Relaxed structures: HfZrO4

Hydrostatic pressure was applied to HfZrO4. The atoms and the lattice relaxed at each pressure.

HfZrO4 (Cmmm), relaxed in r2SCAN (VASP):
{"group": "Cmmm", "cell": {"a": 6.842, "b": 6.858, "c": 3.233}, "sites": [["Hf", "2a", 0, 0, 0], ["O", "4g", 0.1965, 0.5, 0], ["O", "4j", 0, 0.1927, 0.5], ["Zr", "2c", 0, 0.5, 0.5]]}

HfZrO4 (Cmmm), at 3 GPa, relaxed in r2SCAN (VASP):
{"group": "Cmmm", "cell": {"a": 6.807, "b": 6.822, "c": 3.224}, "sites": [["Hf", "2a", 0, 0, 0], ["O", "4g", 0.1966, 0.5, 0], ["O", "4j", 0, 0.1929, 0.5], ["Zr", "2c", 0, 0.5, 0.5]]}

HfZrO4 (Cmmm), at 3 GPa, relaxed in PBEsol (VASP):
{"group": "Cmmm", "cell": {"a": 6.791, "b": 6.804, "c": 3.212}, "sites": [["Hf", "2a", 0, 0, 0], ["O", "4g", 0.1963, 0.5, 0], ["O", "4j", 0, 0.1932, 0.5], ["Zr", "2c", 0, 0.5, 0.5]]}

HfZrO4 (Cmmm), at 3 GPa, relaxed in LDA (Quantum ESPRESSO):
{"group": "Cmmm", "cell": {"a": 6.748, "b": 6.758, "c": 3.198}, "sites": [["Hf", "2a", 0, 0, 0], ["O", "4g", 0.1958, 0.5, 0], ["O", "4j", 0, 0.1937, 0.5], ["Zr", "2c", 0, 0.5, 0.5]]}

HfZrO4 (Cmmm), at 6 GPa, relaxed in r2SCAN (VASP):
{"group": "Cmmm", "cell": {"a": 6.773, "b": 6.787, "c": 3.216}, "sites": [["Hf", "2a", 0, 0, 0], ["O", "4g", 0.1967, 0.5, 0], ["O", "4j", 0, 0.193, 0.5], ["Zr", "2c", 0, 0.5, 0.5]]}

HfZrO4 (Cmmm), at 6 GPa, relaxed in PBEsol (VASP):
{"group": "Cmmm", "cell": {"a": 6.757, "b": 6.769, "c": 3.204}, "sites": [["Hf", "2a", 0, 0, 0], ["O", "4g", 0.1964, 0.5, 0], ["O", "4j", 0, 0.1934, 0.5], ["Zr", "2c", 0, 0.5, 0.5]]}

HfZrO4 (Cmmm), at 6 GPa, relaxed in LDA (Quantum ESPRESSO):
{"group": "Cmmm", "cell": {"a": 6.715, "b": 6.725, "c": 3.191}, "sites": [["Hf", "2a", 0, 0, 0], ["O", "4g", 0.1959, 0.5, 0], ["O", "4j", 0, 0.1938, 0.5], ["Zr", "2c", 0, 0.5, 0.5]]}

HfZrO4 (Cmmm), at 9 GPa, relaxed in r2SCAN (VASP):
{"group": "Cmmm", "cell": {"a": 6.741, "b": 6.754, "c": 3.208}, "sites": [["Hf", "2a", 0, 0, 0], ["O", "4g", 0.1968, 0.5, 0], ["O", "4j", 0, 0.1931, 0.5], ["Zr", "2c", 0, 0.5, 0.5]]}

HfZrO4 (Cmmm), at 9 GPa, relaxed in PBEsol (VASP):
{"group": "Cmmm", "cell": {"a": 6.724, "b": 6.736, "c": 3.196}, "sites": [["Hf", "2a", 0, 0, 0], ["O", "4g", 0.1965, 0.5, 0], ["O", "4j", 0, 0.1935, 0.5], ["Zr", "2c", 0, 0.5, 0.5]]}

HfZrO4 (Cmmm), at 9 GPa, relaxed in LDA (Quantum ESPRESSO):
{"group": "Cmmm", "cell": {"a": 6.684, "b": 6.693, "c": 3.184}, "sites": [["Hf", "2a", 0, 0, 0], ["O", "4g", 0.1959, 0.5, 0], ["O", "4j", 0, 0.1939, 0.5], ["Zr", "2c", 0, 0.5, 0.5]]}

HfZrO4 (Cmmm), at 12 GPa, relaxed in r2SCAN (VASP):
{"group": "Cmmm", "cell": {"a": 6.711, "b": 6.723, "c": 3.201}, "sites": [["Hf", "2a", 0, 0, 0], ["O", "4g", 0.1968, 0.5, 0], ["O", "4j", 0, 0.1932, 0.5], ["Zr", "2c", 0, 0.5, 0.5]]}

HfZrO4 (Cmmm), at 12 GPa, relaxed in LDA (Quantum ESPRESSO):
{"group": "Cmmm", "cell": {"a": 6.655, "b": 6.663, "c": 3.177}, "sites": [["Hf", "2a", 0, 0, 0], ["O", "4g", 0.1959, 0.5, 0], ["O", "4j", 0, 0.194, 0.5], ["Zr", "2c", 0, 0.5, 0.5]]}
